Triclinic Lu3ScS8 from first principles

Lu3ScS8 was modelled from YS2 (C2/m) by replacing 75% of the Y by Sc in an ordered pattern, then replacing Sc by Lu, then replacing Y by Sc.

How was it computed?
r2SCAN: meta-GGA DFT (our DFT code), gave the structure
HSE06: hybrid DFT (VASP), at the r2SCAN geometry
PBEsol: plane-wave DFT (our DFT code), relaxed for itself

Computing times, on virtual CPUs of a shared AMD EPYC server
Method | k-points | One run
r2SCAN (our DFT code) | 6×4×4 | 2.1 min on 2 CPUs
PBEsol (our DFT code) | 6×4×4 | 2.1 min on 1 CPU
DSH (our DFT code) | 3×2×2 | 2.1 min on 1 CPU
HSE06 (VASP) | 3×2×2 | not given
One run is the wall time to compute the 12-atom cell from scratch, at fixed geometry with those k-points, plus any analysis of its bands, orbitals and charges, which differs between methods. One run of DSH (our DFT code) leaves out the run for its permittivity. Semilocal runs correct the energies, forces and stresses of HSE06 (VASP) for a coarse k-mesh, and a single run's time leaves them out.

The formation energy's elemental references include the S8 molecule. The HSE06 k-mesh is coarse, which can put its gap about 0.05 eV off.

Where are the atoms?
Triclinic, P1 (No. 1), with a = 4.804 Å, b = 7.535 Å, c = 8.236 Å, α = 117.0°, β = 98.0°, γ = 99.9°
S (0.776, 0.507, 0.146), (0.275, 0.008, 0.151), (0.219, 0.483, 0.845), (0.724, 0.997, 0.846), (0.314, 0.532, 0.457), (0.816, 0.037, 0.462), (0.683, 0.464, 0.548), (0.193, 0.974, 0.547)
Lu (0.157, 0.800, 0.778), (0.841, 0.200, 0.221), (0.343, 0.699, 0.220)
Sc (0.659, 0.300, 0.780)

What is known of its stability?
At 0 K, r2SCAN finds no imaginary vibration at the zone centre.

What does the calculation predict?
Property | Method and value
Band gap (eV) | r2SCAN gives 2.00, HSE06 gives 2.72, PBEsol gives 1.54
Formation energy (eV/atom) | r2SCAN gives −1.902, PBEsol gives −1.701
Volume per atom (Å³) | r2SCAN gives 21.13, PBEsol gives 20.41
Mean static permittivity | r2SCAN gives 12.1, PBEsol gives 13.0

In r2SCAN the gap is indirect; the valence edge is mainly S p; the conduction edge is mainly Lu d, Sc d and S p. VdW-DF2 in the program VASP disagrees on the volume per atom, giving 22.79 Å³.